Relaxed structures: CdZn2Te3

The amount of As in CdZn2Te3 was varied, by putting it in place of one Te atom (next to 1 Cd and 3 Zn) in cells of 24 and 12 atoms. In each cell the atoms and the lattice relaxed.

As substituting for Te (next to 1 Cd and 3 Zn) in CdZn2Te3 (P3m1), 8.33% As, relaxed in PBE (Quantum ESPRESSO):
{"group": "P3m1", "cell": {"a": 8.826, "c": 11.01}, "sites": [["As", "1a", 0, 0, 0.2341], ["Cd", "1a", 0, 0, 0.4694], ["Cd", "3d", 0.5016, 0.0032, 0.4928], ["Te", "1b", "1/3", "2/3", 0.5998], ["Te", "1c", "2/3", "1/3", 0.9182], ["Te", "3d", 0.0029, 0.5014, 0.2366], ["Te", "3d", 0.1665, 0.333, 0.9212], ["Te", "3d", 0.3259, 0.163, 0.5982], ["Zn", "1b", "1/3", "2/3", 0.8432], ["Zn", "1c", "2/3", "1/3", 0.1641], ["Zn", "3d", 0.1539, 0.3077, 0.1671], ["Zn", "3d", 0.3315, 0.1658, 0.8412]]}

As substituting for Te (next to 1 Cd and 3 Zn) in CdZn2Te3 (P3m1), 16.7% As, relaxed in PBE (Quantum ESPRESSO):
12
Lattice="2.1972 -3.8057 0 -4.3945 0 0 0 0 -21.7665" pbc="T T T"
Te -2.197 -1.269 -21.024
Zn 0 -2.537 -20.18
Te 0 -2.537 -17.495
Cd 0 0 -16.323
Te 0 0 -13.476
Zn -2.197 -1.269 -12.595
Te -2.197 -1.269 -9.922
Zn 0 -2.537 -9.034
Te 0 -2.537 -6.383
Cd 0 0 -5.092
As 0 0 -2.473
Zn -2.197 -1.269 -2.044
